Crystal record: Au3AgZn4 (R-3m)

The starting structure is a calculated one from the Alexandria database (agm005941120).

r2SCAN: meta-GGA DFT (our DFT code), gave the structure
PBEsol: plane-wave DFT (our DFT code), relaxed for itself
MACE-MPA-0: machine-learned potential, relaxed for itself

Computing times, on virtual CPUs of a shared AMD EPYC server
Method | k-points | One run
r2SCAN (our DFT code) | 10×10×10 | 2.2 min on 1 CPU
r2SCAN (VASP) | 10×10×10 | not given
PBEsol (our DFT code) | 10×10×10 | 94 s on 1 CPU
HSE06 (our DFT code) | 10×10×10 | 92 s on 16 CPUs
MACE-MPA-0 | n/a | under 1 s on 1 CPU
One run is the wall time to compute the 8-atom cell from scratch, at fixed geometry with those k-points, plus any analysis of its bands, orbitals and charges, which differs between methods.

The density of states is a broadened average over interpolated bands, and can be 20% or more from the value at the Fermi level itself.

The crystal is trigonal, R-3m (No. 166, hexagonal axes), with a = 4.449 Å, c = 21.820 Å. Its sites are Zn 6c (0, 0, 0.1272), 6c (0, 0, 0.3772); Ag 3a (0, 0, 0); Au 3b (0, 0, 1/2), 6c (0, 0, 0.2542).

Property | Method and value
Formation energy (eV/atom) | r2SCAN gives −0.189, PBEsol gives −0.197, MACE-MPA-0 gives −0.182
Volume per atom (Å³) | r2SCAN gives 15.58, PBEsol gives 15.27, MACE-MPA-0 gives 16.14
Bulk modulus (GPa) | PBEsol gives 135, MACE-MPA-0 gives 108
Density of states at E_F (states/eV per atom) | r2SCAN gives 0.23, PBEsol gives 0.24
Highest phonon at Γ (cm⁻¹) | PBEsol gives 164, MACE-MPA-0 gives 144

It has no band gap in r2SCAN. It has none in HSE06 either.

At 0 K, PBEsol finds no imaginary vibration at the zone centre.